Relaxed structures: PdNiAu2Sn6

Films of PdNiAu2Sn6 with (010) faces were cut to different thicknesses. Each has the bulk's composition, and bare surfaces. Indices refer to the conventional cell of the ordered crystal (P21/c). The in-plane lattice was held at the bulk's, and all atoms relaxed.

PdNiAu2Sn6 (P21/c), relaxed in PBEsol:
{"group": "P2_1/c", "cell": {"a": 7.165, "b": 6.384, "c": 11.707, "beta": 127.34}, "sites": [["Au", "4e", 0.2281, 0.6763, 0.2512], ["Ni", "2a", 0, 0, 0], ["Pd", "2d", 0.5, 0, 0.5], ["Sn", "4e", 0.0902, 0.657, 0.9278], ["Sn", "4e", 0.2383, 0.149, 0.9174], ["Sn", "4e", 0.3956, 0.0637, 0.241]]}

PdNiAu2Sn6 (P21/c), relaxed in r2SCAN+rVV10:
{"group": "P2_1/c", "cell": {"a": 7.146, "b": 6.424, "c": 11.721, "beta": 126.92}, "sites": [["Au", "4e", 0.2296, 0.6694, 0.2513], ["Ni", "2a", 0, 0, 0], ["Pd", "2d", 0.5, 0, 0.5], ["Sn", "4e", 0.0895, 0.6615, 0.9249], ["Sn", "4e", 0.2334, 0.154, 0.9152], ["Sn", "4e", 0.3945, 0.0549, 0.2403]]}

The (010) surface of PdNiAu2Sn6 (P21/c), 6.4 Å film, relaxed in r2SCAN:
20
Lattice="7.1582 -0.0176 0 -0.0886 9.452 0 0 0 18.4419" pbc="T T F"
Sn 5.981 8.506 6.613
Sn 3.934 2.787 6.68
Sn 5.86 5.377 7.443
Sn 3.074 7.19 7.592
Pd 4.012 0.288 7.903
Sn 1.366 0.422 7.941
Au 6.264 1.884 8.093
Sn 1.146 3.864 8.23
Ni 3.519 4.81 8.263
Au 0.235 7.319 8.79
Au 3.858 2.584 9.652
Ni 7.142 0.075 10.179
Sn 4.681 8.581 10.212
Au 2.641 6.619 10.349
Pd 0.389 5.022 10.539
Sn 4.901 5.139 10.501
Sn 6.697 2.455 10.85
Sn 2.325 0.66 10.998
Sn 2.447 3.788 11.829
Sn 0.311 7.522 11.762

The (010) surface of PdNiAu2Sn6 (P21/c), 6.4 Å film, relaxed in PBEsol:
20
Lattice="7.1655 0.0006 0 -0.0652 9.3076 0 0 0 18.4419" pbc="T T F"
Sn 5.879 8.442 6.621
Sn 3.915 2.898 6.732
Sn 1.334 0.462 7.554
Sn 3.044 7.069 7.565
Sn 5.943 5.033 7.845
Pd 3.945 0.39 7.977
Au 6.231 1.968 8.057
Sn 1.373 3.587 8.474
Ni 3.564 4.834 8.593
Au 0.306 7.204 8.597
Ni 0.014 0.18 9.849
Au 3.921 2.551 9.845
Sn 4.923 8.241 9.967
Au 2.615 6.621 10.385
Pd 0.33 5.044 10.465
Sn 2.393 0.379 10.597
Sn 6.66 2.415 10.877
Sn 4.884 5.116 10.888
Sn 0.3 7.551 11.71
Sn 2.329 3.788 11.821

The (010) surface of PdNiAu2Sn6 (P21/c), 6.4 Å film, relaxed in r2SCAN+rVV10:
20
Lattice="7.145 -0.0171 0 -0.0881 9.3727 0 0 0 18.4419" pbc="T T F"
Sn 5.981 8.431 6.618
Sn 3.924 2.778 6.676
Sn 5.848 5.309 7.448
Sn 3.052 7.128 7.578
Pd 4.007 0.286 7.89
Sn 1.365 0.428 7.928
Au 6.249 1.885 8.103
Sn 1.157 3.828 8.256
Ni 3.513 4.775 8.292
Au 0.234 7.244 8.789
Au 3.851 2.549 9.653
Ni 7.129 0.08 10.15
Sn 4.686 8.506 10.186
Au 2.632 6.579 10.339
Sn 4.893 5.106 10.514
Pd 0.39 4.981 10.552
Sn 6.668 2.433 10.864
Sn 2.319 0.631 10.994
Sn 2.452 3.753 11.824
Sn 0.307 7.473 11.765

The (010) surface of PdNiAu2Sn6 (P21/c), 9.6 Å film, relaxed in r2SCAN:
30
Lattice="7.1582 -0.0176 0 -0.0886 9.452 0 0 0 21.6337" pbc="T T F"
Sn 5.53 5.638 6.636
Sn 3.823 2.67 6.811
Sn 5.633 8.688 6.819
Au 6.396 1.976 7.395
Ni 3.286 4.921 7.743
Sn 2.767 7.327 7.842
Sn 0.806 4.242 8.109
Pd 3.695 0.383 8.307
Sn 1.045 0.277 8.461
Au 7.029 7.021 8.784
Au 3.352 2.885 9.604
Sn 4.742 5.382 9.748
Sn 6.061 2.255 10.205
Sn 4.724 8.532 10.364
Ni 0 0 10.817
Pd -0.044 4.726 10.817
Sn 2.345 0.902 11.27
Sn 1.009 7.18 11.429
Sn 2.327 4.052 11.886
Au 3.718 6.549 12.03
Au 0.04 2.414 12.85
Sn 6.025 9.157 13.172
Pd 3.374 9.052 13.326
Sn 6.264 5.193 13.525
Sn 4.303 2.107 13.792
Ni 3.784 4.513 13.891
Au 0.674 7.458 14.238
Sn 1.436 0.746 14.815
Sn 3.246 6.765 14.823
Sn 1.54 3.797 14.997

The (010) surface of PdNiAu2Sn6 (P21/c), 9.6 Å film, relaxed in PBEsol:
30
Lattice="7.1655 0.0006 0 -0.0652 9.3076 0 0 0 21.6337" pbc="T T F"
Sn 3.673 2.643 6.728
Sn 5.47 5.46 6.674
Sn 5.717 8.523 6.89
Au 6.227 1.998 7.496
Ni 3.235 4.841 7.801
Sn 2.678 7.226 7.907
Pd 3.71 0.397 8.202
Sn 0.786 4.134 8.165
Sn 1.072 0.473 8.519
Au 7.064 6.891 8.789
Au 3.221 2.784 9.593
Sn 4.746 5.243 9.763
Sn 4.824 8.379 10.196
Sn 5.922 2.222 10.312
Ni 0 0 10.817
Pd -0.033 4.654 10.817
Sn 1.178 7.086 11.322
Sn 2.277 0.929 11.438
Sn 2.354 4.065 11.871
Au 3.879 6.524 12.041
Au 0.036 2.417 12.844
Sn 6.029 8.835 13.115
Pd 3.39 8.911 13.432
Sn 6.314 5.174 13.468
Sn 4.423 2.082 13.727
Ni 3.865 4.467 13.833
Au 0.873 7.31 14.138
Sn 1.383 0.785 14.743
Sn 3.427 6.665 14.906
Sn 1.63 3.848 14.959

The (010) surface of PdNiAu2Sn6 (P21/c), 9.6 Å film, relaxed in r2SCAN+rVV10:
30
Lattice="7.145 -0.0171 0 -0.0881 9.3727 0 0 0 21.6337" pbc="T T F"
Sn 5.524 5.572 6.656
Sn 3.782 2.653 6.78
Sn 5.641 8.61 6.846
Au 6.345 1.972 7.426
Ni 3.272 4.888 7.751
Sn 2.728 7.276 7.871
Sn 0.804 4.21 8.128
Pd 3.701 0.395 8.302
Sn 1.054 0.321 8.477
Au 7.014 6.974 8.822
Au 3.3 2.866 9.591
Sn 4.73 5.327 9.748
Sn 5.999 2.233 10.212
Sn 4.728 8.447 10.336
Ni 0 0 10.817
Pd -0.044 4.686 10.817
Sn 2.329 0.909 11.297
Sn 1.058 7.122 11.422
Sn 2.327 4.029 11.885
Au 3.757 6.489 12.043
Au 0.043 2.382 12.811
Sn 6.003 9.035 13.157
Pd 3.356 8.96 13.332
Sn 6.252 5.145 13.506
Sn 4.329 2.079 13.763
Ni 3.784 4.467 13.883
Au 0.711 7.383 14.208
Sn 1.416 0.746 14.788
Sn 3.275 6.703 14.853
Sn 1.533 3.783 14.977

The (010) surface of PdNiAu2Sn6 (P21/c), 12.8 Å film, relaxed in r2SCAN:
40
Lattice="7.1582 -0.0176 0 -0.0886 9.452 0 0 0 24.8255" pbc="T T F"
Sn 5.467 5.439 6.338
Sn 5.798 8.542 6.612
Sn 3.88 2.676 7.024
Au 6.428 1.741 7.54
Ni 3.171 4.966 7.476
Sn 0.743 4.099 7.803
Sn 2.586 7.346 7.779
Pd 3.897 0.22 7.997
Au 7.002 6.83 8.411
Sn 1.379 0.643 8.834
Sn 4.725 5.061 9.431
Au 3.725 2.278 9.932
Sn 5.212 8.573 9.992
Pd 0.13 4.916 10.446
Sn 6.396 2.441 10.666
Sn 1.22 7.395 10.845
Ni 0.223 0.197 11.149
Au 3.81 6.669 11.517
Sn 2.412 4.048 11.64
Sn 2.579 0.813 12.023
Sn 6.113 5.53 12.802
Sn 5.947 8.766 13.186
Au 0.276 1.952 13.309
Ni 3.758 4.914 13.677
Sn 4.844 2.66 13.981
Sn 2.773 7.176 14.16
Pd 3.754 0.181 14.38
Sn 1.678 3.855 14.833
Au 0.101 7.013 14.894
Sn 1.19 0.344 15.394
Sn 4.914 5.36 15.991
Au 3.467 2.113 16.415
Pd 0.273 4.955 16.828
Sn 6.209 2.611 17.046
Sn 4.278 8.816 17.023
Ni 6.795 0.231 17.35
Au 2.805 6.476 17.286
Sn 0.257 7.41 17.801
Sn 2.263 3.825 18.213
Sn 1.932 0.722 18.487

The (010) surface of PdNiAu2Sn6 (P21/c), 12.8 Å film, relaxed in PBEsol:
40
Lattice="7.1655 0.0006 0 -0.0652 9.3076 0 0 0 24.8255" pbc="T T F"
Sn 5.481 5.23 6.64
Sn 3.846 2.565 6.724
Sn 5.909 8.376 6.716
Au 6.341 1.77 7.626
Ni 3.284 4.698 7.902
Sn 2.751 7.112 7.946
Pd 3.901 0.215 7.993
Sn 0.883 3.898 8.187
Au 0.01 6.621 8.515
Sn 1.349 0.526 8.761
Au 3.486 2.528 9.603
Sn 4.785 5.244 9.814
Sn 5.301 8.455 9.947
Sn 6.129 2.353 10.45
Pd 0.093 4.787 10.733
Sn 1.22 7.25 11.001
Ni 0.209 0.24 11.11
Sn 2.614 0.887 11.75
Sn 2.457 4.045 11.7
Au 3.854 6.973 11.877
Au 0.304 2.319 12.948
Sn 6.164 5.541 13.076
Sn 6.007 8.699 13.126
Ni 3.759 4.894 13.716
Sn 4.836 2.596 13.824
Pd 3.709 0.133 14.092
Sn 2.514 7.006 14.375
Sn 1.751 3.801 14.879
Sn 1.235 0.59 15.011
Au 7.036 7.182 15.223
Sn 4.899 5.18 16.064
Au 3.625 1.967 16.311
Sn 4.433 8.552 16.638
Pd 0.286 4.868 16.833
Ni 6.899 0.044 16.923
Sn 6.366 2.459 16.879
Au 2.726 6.423 17.199
Sn 2.359 3.722 18.11
Sn 0.231 7.219 18.102
Sn 1.93 0.576 18.186

The (010) surface of PdNiAu2Sn6 (P21/c), 12.8 Å film, relaxed in r2SCAN+rVV10:
40
Lattice="7.145 -0.0171 0 -0.0881 9.3727 0 0 0 24.8255" pbc="T T F"
Sn 5.461 5.359 6.409
Sn 5.814 8.463 6.624
Sn 3.848 2.626 6.957
Au 6.382 1.728 7.626
Ni 3.172 4.886 7.565
Sn 2.585 7.265 7.814
Sn 0.754 4.048 7.868
Pd 3.901 0.21 8
Au 7.003 6.774 8.451
Sn 1.391 0.63 8.842
Sn 4.725 5.06 9.498
Au 3.675 2.314 9.875
Sn 5.215 8.498 9.987
Pd 0.132 4.879 10.489
Sn 6.341 2.413 10.621
Sn 1.234 7.335 10.882
Ni 0.22 0.202 11.147
Au 3.818 6.662 11.583
Sn 2.398 4.014 11.663
Sn 2.589 0.816 11.982
Sn 6.117 5.493 12.844
Au 0.289 1.985 13.242
Sn 5.927 8.692 13.162
Ni 3.748 4.879 13.679
Sn 4.85 2.64 13.943
Sn 2.725 7.108 14.204
Pd 3.749 0.184 14.337
Sn 1.686 3.82 14.839
Au 0.059 7.009 14.95
Sn 1.197 0.382 15.328
Sn 4.919 5.308 15.983
Au 3.475 2.096 16.374
Pd 0.284 4.905 16.826
Sn 6.202 2.57 17.011
Sn 4.283 8.726 16.957
Au 2.765 6.423 17.2
Ni 6.789 0.191 17.261
Sn 0.232 7.321 17.868
Sn 2.286 3.785 18.202
Sn 1.933 0.681 18.417
